Relaxed structures: La2AgCu

In La2AgCu, one Ag atom in 8 was replaced by Pt or Au. All runs used one cell of 32 atoms, in which the atoms and the lattice relaxed.

La2AgCu (Pmn21), relaxed in HSE06:
{"group": "Pmn2_1", "cell": {"a": 4.89, "b": 7.728, "c": 5.817}, "sites": [["Ag", "2a", 0, 0.716, 0.7515], ["Cu", "2a", 0, 0.2152, 0.4905], ["La", "2a", 0, 0.0723, 0.9922], ["La", "2a", 0, 0.5694, 0.2477]]}

Pt substituting for Ag in La2AgCu (Pmn21), 1 in 8, relaxed in r2SCAN:
32
Lattice="0 7.669 5.8047 0 -7.6756 5.8128 9.5604 -0.0033 5.8088" pbc="T T T"
La 2.395 -0.531 2.946
Cu 0 1.581 2.99
La 0 4.393 4.277
La 0 -3.242 4.448
Ag 2.387 2.186 4.351
Cu 7.171 -1.656 5.844
Cu 2.404 -1.629 5.841
La 0 -7.151 5.872
La 0 0.449 5.918
La 4.791 0.544 5.861
Ag 4.775 -2.198 7.249
Ag 0 5.462 7.24
Ag 4.786 5.474 7.245
La 2.311 -4.316 7.284
Pt 0 -2.23 7.3
La 2.377 3.297 7.265
La 7.25 3.356 7.28
La 2.319 -0.578 8.738
Cu 4.791 -6.037 8.768
La 7.165 -0.535 8.755
Cu 4.769 1.636 8.764
Cu 0 1.68 8.785
Ag 7.185 -5.486 10.163
La 4.791 -3.309 10.169
Ag 2.376 2.187 10.159
Ag 7.174 2.183 10.16
La 4.77 4.363 10.165
Cu 7.157 -1.633 11.649
Cu 2.389 -1.659 11.653
La 4.769 0.54 11.67
La 7.183 3.294 13.074
La 7.242 -0.581 14.546

Pt substituting for Ag in La2AgCu (Pmn21), 1 in 8, relaxed in PBEsol:
32
Lattice="0 7.5006 5.7957 0 -7.5042 5.8 9.3316 -0.0018 5.7978" pbc="T T T"
La 2.337 -0.529 2.928
Cu 0 1.55 2.976
La 0 4.313 4.291
La 0 -3.164 4.443
Ag 2.33 2.143 4.352
La 0 -6.991 5.841
Cu 2.344 -1.592 5.829
Cu 7 -1.618 5.829
La 4.679 0.536 5.835
La 0 0.46 5.882
Ag 4.658 -2.156 7.244
Ag 0 5.331 7.237
Ag 4.674 5.347 7.242
La 2.252 -4.241 7.284
Pt 0 -2.17 7.281
La 2.327 3.205 7.265
La 7.079 3.261 7.281
Cu 4.672 -5.902 8.742
La 2.263 -0.557 8.705
La 6.995 -0.531 8.726
Cu 4.659 1.601 8.74
Cu 0 1.646 8.759
Ag 2.322 2.15 10.149
Ag 7.01 -5.352 10.151
La 4.673 -3.213 10.165
Ag 7.001 2.141 10.15
La 4.659 4.289 10.163
Cu 2.332 -1.62 11.627
Cu 6.988 -1.594 11.627
La 4.653 0.534 11.633
La 7.005 3.204 13.063
La 7.069 -0.559 14.503

Pt substituting for Ag in La2AgCu (Pmn21), 1 in 8, relaxed in HSE06:
32
Lattice="0 7.6928 5.8224 0 -7.6913 5.8198 9.7341 0.0007 5.8211" pbc="T T T"
La 2.437 -0.537 2.924
Cu 0 1.597 2.999
La 0 4.41 4.293
Ag 2.427 2.184 4.375
La 0 -3.255 4.484
Cu 2.441 -1.638 5.85
La 4.876 0.551 5.841
La 0 -7.157 5.854
Cu 7.299 -1.663 5.851
La 0 0.453 5.91
La 2.352 -4.313 7.319
Pt 0 -2.216 7.311
Ag 4.86 -2.186 7.277
La 2.419 3.319 7.306
La 7.382 3.379 7.32
Ag 0 5.49 7.264
Ag 4.875 5.506 7.278
La 2.354 -0.582 8.728
La 7.297 -0.536 8.745
Cu 4.878 -6.038 8.772
Cu 0 1.697 8.803
Cu 4.856 1.654 8.774
Ag 7.314 -5.506 10.192
La 4.876 -3.316 10.215
Ag 2.42 2.186 10.193
Ag 7.307 2.184 10.196
La 4.858 4.376 10.216
Cu 2.435 -1.662 11.672
Cu 7.293 -1.637 11.671
La 4.858 0.552 11.662
La 7.316 3.32 13.127
La 7.38 -0.582 14.549

Au substituting for Ag in La2AgCu (Pmn21), 1 in 8, relaxed in r2SCAN:
32
Lattice="0 7.6925 5.7925 0 -7.7109 5.8153 9.5846 -0.0092 5.8039" pbc="T T T"
La 2.399 -0.548 2.962
Cu 0 1.62 2.974
Ag 2.396 2.189 4.335
La 0 4.381 4.326
La 0 -3.302 4.374
Cu 2.405 -1.653 5.845
La 0 -7.162 5.892
Cu 7.188 -1.663 5.855
La 0 0.51 5.894
La 4.792 0.543 5.874
Ag 4.788 -2.206 7.238
La 2.394 3.302 7.245
Ag 0 5.492 7.228
Ag 4.796 5.496 7.226
La 2.376 -4.381 7.263
Au 0 -2.23 7.268
La 7.208 3.321 7.251
Cu 4.798 -6.067 8.772
La 2.368 -0.575 8.767
La 7.185 -0.557 8.765
Cu 4.787 1.635 8.761
Cu 0 1.656 8.77
Ag 2.392 2.18 10.141
Ag 7.188 2.18 10.139
La 4.788 4.374 10.14
Ag 7.192 -5.522 10.152
La 4.796 -3.328 10.152
Cu 7.18 -1.662 11.649
Cu 2.397 -1.673 11.659
La 4.793 0.534 11.678
La 7.191 3.293 13.049
La 7.217 -0.584 14.571

Au substituting for Ag in La2AgCu (Pmn21), 1 in 8, relaxed in PBEsol:
32
Lattice="0 7.5141 5.7978 0 -7.5229 5.8084 9.3551 -0.0044 5.8031" pbc="T T T"
La 2.342 -0.535 2.937
Cu 0 1.586 2.962
Ag 2.339 2.148 4.35
La 0 -3.206 4.391
La 0 4.3 4.354
Cu 2.347 -1.608 5.838
Cu 7.016 -1.616 5.845
La 4.678 0.534 5.845
La 0 -6.989 5.857
La 0 0.509 5.862
Ag 4.674 -2.158 7.248
Ag 0 5.356 7.244
Ag 4.681 5.361 7.242
La 2.32 -4.292 7.282
Au 0 -2.174 7.272
La 2.339 3.21 7.27
La 7.035 3.226 7.276
La 2.314 -0.55 8.739
La 7.013 -0.539 8.74
Cu 4.681 -5.917 8.756
Cu 0 1.621 8.759
Cu 4.674 1.601 8.751
Ag 7.019 -5.373 10.159
La 4.68 -3.222 10.171
Ag 2.336 2.146 10.154
Ag 7.016 2.143 10.153
La 4.675 4.297 10.166
Cu 2.339 -1.621 11.648
Cu 7.008 -1.612 11.641
La 4.677 0.529 11.649
La 7.017 3.206 13.073
La 7.041 -0.555 14.542

Au substituting for Ag in La2AgCu (Pmn21), 1 in 8, relaxed in HSE06:
32
Lattice="0 7.7111 5.8112 0 -7.7215 5.8235 9.7687 -0.0052 5.8173" pbc="T T T"
La 2.444 -0.55 2.935
Cu 0 1.633 2.979
La 0 -3.311 4.412
Ag 2.441 2.185 4.361
La 0 4.393 4.352
La 0 -7.168 5.867
Cu 2.447 -1.66 5.856
Cu 7.324 -1.669 5.862
La 0 0.517 5.878
La 4.885 0.55 5.853
La 2.419 -4.378 7.304
Au 0 -2.216 7.286
Ag 4.879 -2.196 7.267
La 2.439 3.32 7.29
La 7.35 3.339 7.298
Ag 0 5.513 7.258
Ag 4.89 5.52 7.261
Cu 4.889 -6.065 8.782
La 2.41 -0.574 8.752
La 7.325 -0.556 8.753
Cu 0 1.673 8.787
Cu 4.879 1.652 8.776
Ag 7.33 -5.535 10.184
La 4.886 -3.333 10.2
Ag 2.439 2.181 10.178
Ag 7.327 2.18 10.178
La 4.882 4.384 10.194
Cu 2.445 -1.675 11.68
Cu 7.321 -1.665 11.673
La 4.884 0.545 11.671
La 7.33 3.315 13.107
La 7.359 -0.579 14.57
